Relaxed structures: NaLiSe

Films of NaLiSe with (110) faces were cut to different thicknesses. Each has the bulk's composition, and bare surfaces. The in-plane lattice was held at the bulk's, and all atoms relaxed.

The (110) surface of NaLiSe (F-43m), 4.6 Å film, relaxed in PBE (VASP) (doubtful: the cells may differ in a second way, such as a distortion that only some of them made, so their differences needn't come from the stated change):
6
Lattice="6.4928 0 0 0 4.5911 0 0 0 15.2956" pbc="T T F"
Na 1.745 0 6.198
Se 3.379 2.296 6.731
Li 4.615 0 7.034
Li 1.368 2.296 8.261
Se 0.133 0 8.565
Na 4.992 2.296 9.097

The (110) surface of NaLiSe (F-43m), 9.2 Å film, relaxed in PBE (VASP) (doubtful: the cells may differ in a second way, such as a distortion that only some of them made, so their differences needn't come from the stated change):
12
Lattice="6.4928 0 0 0 4.5911 0 0 0 19.8867" pbc="T T F"
Na 1.771 0 5.997
Se 3.402 2.296 6.519
Li 4.606 0 6.875
Li 1.43 2.296 8.12
Se 0.144 0 8.392
Na 4.88 2.296 9.04
Na 1.633 0 10.846
Se 3.39 2.296 11.494
Li 4.677 0 11.767
Li 1.359 2.296 13.012
Se 0.155 0 13.368
Na 5.017 2.296 13.889

The (110) surface of NaLiSe (F-43m), 13.8 Å film, relaxed in PBE (VASP) (doubtful: the cells may differ in a second way, such as a distortion that only some of them made, so their differences needn't come from the stated change):
18
Lattice="6.4928 0 0 0 4.5911 0 0 0 24.4778" pbc="T T F"
Na 1.782 0 5.809
Se 3.415 2.296 6.325
Li 4.62 0 6.682
Li 1.456 2.296 7.943
Se 0.155 0 8.205
Na 4.89 2.296 8.844
Na 1.633 0 10.652
Se 3.382 2.296 11.284
Li 4.638 0 11.601
Li 1.392 2.296 12.876
Se 0.136 0 13.193
Na 4.879 2.296 13.826
Na 1.644 0 15.634
Se 3.402 2.296 16.273
Li 4.702 0 16.534
Li 1.373 2.296 17.796
Se 0.169 0 18.153
Na 5.029 2.296 18.669

The (110) surface of NaLiSe (F-43m), 18.4 Å film, relaxed in PBE (VASP) (doubtful: the cells may differ in a second way, such as a distortion that only some of them made, so their differences needn't come from the stated change):
24
Lattice="6.4928 0 0 0 4.5911 0 0 0 29.0689" pbc="T T F"
Na 1.792 0 5.625
Se 3.426 2.296 6.137
Li 4.63 0 6.494
Li 1.47 2.296 7.759
Se 0.166 0 8.019
Na 4.901 2.296 8.656
Na 1.634 0 10.47
Se 3.385 2.296 11.093
Li 4.639 0 11.415
Li 1.404 2.296 12.701
Se 0.136 0 13.008
Na 4.88 2.296 13.631
Na 1.633 0 15.438
Se 3.383 2.296 16.061
Li 4.651 0 16.368
Li 1.393 2.296 17.654
Se 0.139 0 17.976
Na 4.881 2.296 18.599
Na 1.655 0 20.413
Se 3.412 2.296 21.05
Li 4.716 0 21.31
Li 1.384 2.296 22.575
Se 0.179 0 22.932
Na 5.038 2.296 23.444
